Relaxed structures: Hf3S3Se2Te

One point defect at a time was put into a sheet of Hf3S3Se2Te: S vacancy; Te-on-S antisite; S-on-Se antisite. The perfect cell has 36 atoms. Its lattice was held, and the atoms relaxed.

A sheet of Hf3S3Se2Te, relaxed in r2SCAN:
36
Lattice="12.9801 0 0 -6.4901 11.2411 0 0 0 16.2762" pbc="T T F"
S -1.068 1.897 6.528
S 5.422 1.897 6.528
S 2.137 3.747 6.528
S 8.627 3.747 6.528
S -1.068 5.598 6.528
S 5.422 5.598 6.528
S -4.313 7.517 6.528
S 2.177 7.517 6.528
S -1.108 9.368 6.528
S 5.382 9.368 6.528
S -4.313 11.218 6.528
S 2.177 11.218 6.528
Hf 4.341 0.025 7.874
Hf 10.831 0.025 7.874
Hf 1.096 1.849 7.874
Hf 7.586 1.849 7.874
Hf 4.298 3.747 7.874
Hf 10.788 3.747 7.874
Hf 1.096 5.645 7.874
Hf 7.586 5.645 7.874
Hf -2.149 7.469 7.874
Hf 4.341 7.469 7.874
Hf 1.053 9.368 7.874
Hf 7.543 9.368 7.874
Se 0 0 9.463
Se 6.49 0 9.463
Se 3.245 1.874 9.463
Se 9.735 1.874 9.463
Se -3.245 5.621 9.463
Se 3.245 5.621 9.463
Se 0 7.494 9.463
Se 6.49 7.494 9.463
Te 0 3.747 9.767
Te 6.49 3.747 9.767
Te -3.245 9.368 9.767
Te 3.245 9.368 9.767

A sheet of Hf3S3Se2Te, relaxed in PBEsol:
36
Lattice="12.765 0 0 -6.3825 11.0548 0 0 0 16.2762" pbc="T T F"
S -1.051 1.864 6.512
S 5.331 1.864 6.512
S 2.103 3.685 6.512
S 8.485 3.685 6.512
S -1.051 5.506 6.512
S 5.331 5.506 6.512
S -4.243 7.391 6.512
S 2.14 7.391 6.512
S -1.088 9.212 6.512
S 5.294 9.212 6.512
S -4.243 11.033 6.512
S 2.14 11.033 6.512
Hf 4.269 0.024 7.871
Hf 10.651 0.024 7.871
Hf 1.078 1.818 7.871
Hf 7.46 1.818 7.871
Hf 4.227 3.685 7.871
Hf 10.61 3.685 7.871
Hf 1.078 5.552 7.871
Hf 7.46 5.552 7.871
Hf -2.114 7.346 7.871
Hf 4.269 7.346 7.871
Hf 1.036 9.212 7.871
Hf 7.418 9.212 7.871
Se 0 0 9.486
Se 6.382 0 9.486
Se 3.191 1.842 9.486
Se 9.574 1.842 9.486
Se -3.191 5.527 9.486
Se 3.191 5.527 9.486
Se 0 7.37 9.486
Se 6.382 7.37 9.486
Te 0 3.685 9.777
Te 6.382 3.685 9.777
Te -3.191 9.212 9.777
Te 3.191 9.212 9.777

A neutral S vacancy in a sheet of Hf3S3Se2Te, 36-atom cell, spin-polarized, relaxed in r2SCAN:
35
Lattice="12.9801 0 0 -6.4901 11.2411 0 0 0 16.2762" pbc="T T F"
S -4.315 7.502 6.42
S 2.175 11.233 6.42
S 5.451 1.951 6.518
S 8.704 3.747 6.489
S 5.451 5.543 6.518
S 2.1 7.498 6.541
S 5.358 9.326 6.478
S -1.132 9.409 6.478
S -4.39 11.237 6.541
S -1.011 1.852 6.556
S -1.011 5.642 6.556
Hf 4.326 0.071 7.821
Hf 7.675 1.842 7.843
Hf 7.675 5.652 7.843
Hf 4.326 7.423 7.821
Hf -2.225 7.541 7.849
Hf 7.517 9.265 7.827
Hf 1.027 9.47 7.827
Hf 4.265 11.194 7.849
Hf -2.155 3.747 7.879
Hf 0.911 1.549 8.096
Hf 4.675 3.747 8.083
Hf 0.911 5.945 8.096
Se 3.21 1.961 9.347
Se 3.21 5.534 9.347
Se 6.476 0.023 9.44
Se 6.476 7.471 9.44
Se 9.751 1.859 9.46
Se -3.229 5.635 9.46
Se -0.086 7.662 9.576
Se 6.404 11.073 9.576
Te 0.054 3.747 9.735
Te 3.229 9.341 9.736
Te -3.261 9.394 9.736
Te 6.671 3.747 9.885

A neutral S vacancy in a sheet of Hf3S3Se2Te, 36-atom cell, spin-polarized, relaxed in PBEsol:
35
Lattice="12.765 0 0 -6.3825 11.0548 0 0 0 16.2762" pbc="T T F"
S -4.244 7.378 6.389
S 2.139 11.047 6.389
S 2.063 0.005 6.528
S -0.991 1.821 6.541
S 5.356 1.929 6.508
S 8.567 3.685 6.468
S 5.356 5.441 6.508
S -0.991 5.549 6.541
S 2.063 7.365 6.528
S 5.266 9.162 6.456
S -1.117 9.262 6.456
Hf 4.25 0.078 7.824
Hf 7.553 1.81 7.83
Hf 7.553 5.56 7.83
Hf 4.25 7.292 7.824
Hf -2.185 7.42 7.836
Hf 7.389 9.111 7.815
Hf 1.006 9.314 7.815
Hf 4.198 11.004 7.836
Hf -2.114 3.685 7.878
Hf 0.897 1.529 8.101
Hf 4.591 3.685 8.099
Hf 0.897 5.841 8.101
Se 3.159 1.922 9.397
Se 3.159 5.448 9.397
Se 6.371 0.02 9.459
Se 9.585 1.823 9.478
Se -3.18 5.547 9.478
Se 6.371 7.35 9.459
Se -0.09 7.549 9.59
Se 6.293 10.876 9.59
Te -3.207 9.235 9.741
Te 3.176 9.189 9.741
Te 0.045 3.685 9.765
Te 6.584 3.685 9.887

A neutral Te-on-S antisite in a sheet of Hf3S3Se2Te, 36-atom cell, relaxed in r2SCAN:
36
Lattice="12.9801 0 0 -6.4901 11.2411 0 0 0 16.2762" pbc="T T F"
Te 2.142 3.747 6.003
S 5.464 1.867 6.537
S 11.865 1.878 6.538
S -1.115 5.616 6.538
S 5.464 5.627 6.537
S 2.183 7.566 6.537
S -4.307 11.169 6.537
S 8.624 3.747 6.56
S -4.315 7.513 6.555
S -1.107 9.367 6.553
S 5.383 9.369 6.553
S 2.175 11.222 6.555
Hf 4.343 0.025 7.886
Hf 10.817 0.015 7.907
Hf 1.065 1.794 7.853
Hf 7.598 1.848 7.915
Hf 4.358 3.747 7.855
Hf 10.788 3.747 7.892
Hf 7.598 5.646 7.915
Hf 1.065 5.7 7.853
Hf -2.163 7.479 7.907
Hf 4.343 7.469 7.886
Hf 1.05 9.383 7.905
Hf 7.54 9.352 7.905
Se 3.226 1.906 9.417
Se 3.226 5.588 9.417
Se 6.481 0.005 9.499
Se 9.748 1.874 9.501
Se -3.232 5.62 9.501
Se -0.002 7.5 9.479
Se 6.481 7.489 9.499
Se 6.488 11.235 9.479
Te 0.038 3.747 9.724
Te 6.495 3.747 9.792
Te -3.248 9.381 9.799
Te 3.242 9.354 9.799

A neutral Te-on-S antisite in a sheet of Hf3S3Se2Te, 36-atom cell, relaxed in PBEsol:
36
Lattice="12.765 0 0 -6.3825 11.0548 0 0 0 16.2762" pbc="T T F"
Te 2.11 3.685 6.001
S 5.365 1.835 6.522
S 11.671 1.854 6.524
S 8.483 3.685 6.542
S -1.094 5.516 6.524
S 5.365 5.534 6.522
S -4.243 7.387 6.532
S 2.149 7.432 6.521
S -1.089 9.214 6.534
S 5.294 9.211 6.534
S -4.233 10.992 6.521
S 2.139 11.038 6.532
Hf 4.274 0.025 7.886
Hf 10.638 0.016 7.898
Hf 1.049 1.767 7.858
Hf 7.47 1.819 7.906
Hf 4.282 3.685 7.862
Hf 10.609 3.685 7.894
Hf 1.049 5.603 7.858
Hf 7.47 5.551 7.906
Hf 4.274 7.345 7.886
Hf -2.127 7.354 7.898
Hf 1.033 9.224 7.895
Hf 7.416 9.201 7.895
Se 6.375 0.003 9.519
Se 9.583 1.837 9.522
Se 3.172 1.875 9.45
Se -3.182 5.532 9.522
Se 3.172 5.495 9.45
Se 0 7.377 9.498
Se 6.375 7.366 9.519
Se 6.383 11.048 9.498
Te 0.035 3.685 9.746
Te 6.391 3.685 9.799
Te -3.196 9.22 9.806
Te 3.187 9.204 9.806

A neutral S-on-Se antisite in a sheet of Hf3S3Se2Te, 36-atom cell, relaxed in r2SCAN:
36
Lattice="12.9801 0 0 -6.4901 11.2411 0 0 0 16.2762" pbc="T T F"
S -1.064 1.898 6.534
S 5.439 1.897 6.513
S 8.631 3.748 6.54
S 2.128 3.761 6.513
S -1.072 5.601 6.54
S 5.421 5.593 6.534
S -4.314 7.513 6.54
S 2.176 7.52 6.539
S -1.111 9.371 6.534
S 5.379 9.365 6.539
S -4.321 11.203 6.513
S 2.18 11.217 6.539
Hf 4.329 0.043 7.871
Hf 10.835 0.027 7.883
Hf 1.118 1.849 7.871
Hf 7.585 1.849 7.88
Hf 4.288 3.728 7.871
Hf 10.791 3.745 7.886
Hf 1.097 5.644 7.88
Hf 7.583 5.644 7.886
Hf -2.148 7.473 7.886
Hf 4.341 7.465 7.883
Hf 1.049 9.37 7.883
Hf 7.544 9.369 7.88
S 3.245 1.874 9.262
Se 0.014 0.011 9.467
Se 6.474 0.007 9.467
Se 9.736 1.874 9.473
Se -3.245 5.621 9.475
Se 3.247 5.604 9.467
Se 0 7.495 9.473
Se 6.49 7.494 9.473
Te 0.018 3.736 9.772
Te 6.471 3.737 9.772
Te -3.244 9.389 9.772
Te 3.245 9.368 9.775

A neutral S-on-Se antisite in a sheet of Hf3S3Se2Te, 36-atom cell, relaxed in PBEsol:
36
Lattice="12.765 0 0 -6.3825 11.0548 0 0 0 16.2762" pbc="T T F"
S -1.047 1.864 6.517
S 5.348 1.864 6.5
S 2.094 3.699 6.5
S 8.489 3.685 6.523
S -1.053 5.509 6.523
S 5.329 5.502 6.517
S -4.244 7.388 6.523
S 2.139 7.394 6.523
S -1.091 9.216 6.517
S 5.293 9.21 6.523
S -4.25 11.019 6.5
S 2.142 11.033 6.523
Hf 4.257 0.042 7.871
Hf 10.655 0.026 7.879
Hf 1.099 1.82 7.871
Hf 7.458 1.818 7.878
Hf 4.218 3.666 7.871
Hf 10.611 3.682 7.88
Hf 1.079 5.55 7.878
Hf 7.458 5.552 7.88
Hf -2.112 7.348 7.88
Hf 4.269 7.342 7.879
Hf 1.032 9.214 7.879
Hf 7.419 9.214 7.878
S 3.191 1.842 9.286
Se 0.011 0.011 9.492
Se 6.368 0.004 9.492
Se 9.575 1.843 9.495
Se -3.191 5.527 9.495
Se 3.195 5.512 9.492
Se -0.001 7.37 9.495
Se 6.383 7.369 9.495
Te 0.015 3.674 9.782
Te 6.366 3.678 9.782
Te -3.189 9.23 9.782
Te 3.191 9.212 9.784
